Crystal record: PdCuSn (P4/nmm)

This crystal was derived from PdNiSn (P4/nmm) by replacing Ni by Cu.

How was it computed?
VASP relaxed the cell in PBEsol, with PBE PAW potentials (Cu, Pd, Sn_d), a 500 eV cutoff, Gaussian smearing of 0.1 eV. A copy was also relaxed with the machine-learned potential MACE-MPA-0 and r2SCAN (GPAW).

Computing times, on virtual CPUs of a shared AMD EPYC server
Method | k-points | One run
PBEsol (VASP) | 9×9×6 | not given
r2SCAN (GPAW) | 9×9×6 | 3.8 min on 8 CPUs
MACE-MPA-0 | n/a | under 1 s on 1 CPU
One run is the wall time to compute the 6-atom cell from scratch, at fixed geometry with those k-points, plus any analysis of its bands, orbitals and charges, which differs between methods.

A machine-learned potential finds that this structure, once disturbed, distorts and gains at least 18 meV per atom. The density of states is a broadened average over interpolated bands, and can be 20% or more from the value at the Fermi level itself.

Where are the atoms?
The crystal is tetragonal (P4/nmm). Its primitive cell in extended XYZ format, in Å:
6
Lattice="3.8777 0 0 0 3.8777 0 0 0 6.5395" pbc="T T T"
Cu 0 0 0
Cu 1.939 1.939 0
Pd 1.939 0 1.807
Pd 0 1.939 4.733
Sn 1.939 0 4.519
Sn 0 1.939 2.02

What does the calculation predict?
Formation energy (eV/atom): PBEsol gives −0.269, MACE-MPA-0 gives −0.259, r2SCAN gives −0.220
Volume per atom (Å³): PBEsol gives 16.39, MACE-MPA-0 gives 17.16, r2SCAN gives 16.74
Bulk modulus (GPa): MACE-MPA-0 gives 98
Density of states at E_F (states/eV per atom): PBEsol gives 0.43, r2SCAN gives 0.41

It has no band gap in PBEsol.

What is known of its stability?
At 0 K, MACE-MPA-0 finds no imaginary vibration in a supercell of 48 atoms.